Trigonal Zn4As3 from first principles

Zn4As3 was modelled from Sn4As3 (R-3m) by replacing Sn by Zn.

How was it computed?
Structure relaxed by PBEsol in the program VASP. Relaxed separately: the machine-learned potential PET-OMat-S.

Computing times, on virtual CPUs of a shared server
Method | k-points | One run
PBEsol (VASP) | 11×11×11 | 3.6 min on 1 CPU
PET-OMat-S | n/a | under 1 s on 1 CPU
One run is the wall time to compute the 7-atom cell from scratch, at fixed geometry with those k-points, plus any analysis of its bands, orbitals and charges, which differs between methods.

A machine-learned potential finds that this structure, once disturbed, distorts and gains at least 167 meV per atom. The density of states is a broadened average over interpolated bands, and can be 20% or more from the value at the Fermi level itself. In a related crystal, the density of states at E_F still moved on a denser k-mesh.

What does the calculation predict?
Property | Method and value
Formation energy (eV/atom) | PBEsol gives 0.107, PET-OMat-S gives 0.096
Volume per atom (Å³) | PBEsol gives 17.51, PET-OMat-S gives 18.63
Density of states at E_F (states/eV per atom) | PBEsol gives 0.43

It has no band gap in PBEsol, and the states at the Fermi level are mainly As p.

What is known of its stability?
At 0 K, PET-OMat-S finds it unstable, with imaginary vibration at the zone centre (down to 63i cm⁻¹). In PBEsol it is unstable against its elements.

Where are the atoms?
data_Zn4As3
_symmetry_space_group_name_H-M 'R-3m'
_symmetry_Int_Tables_number 166
_cell_length_a 3.752
_cell_length_b 3.752
_cell_length_c 30.173
_cell_angle_alpha 90
_cell_angle_beta 90
_cell_angle_gamma 120
loop_
_atom_site_label
_atom_site_fract_x
_atom_site_fract_y
_atom_site_fract_z
As1 0 0 0.0676
As2 0 0 0.5
Zn1 0 0 0.3583
Zn2 0 0 0.2148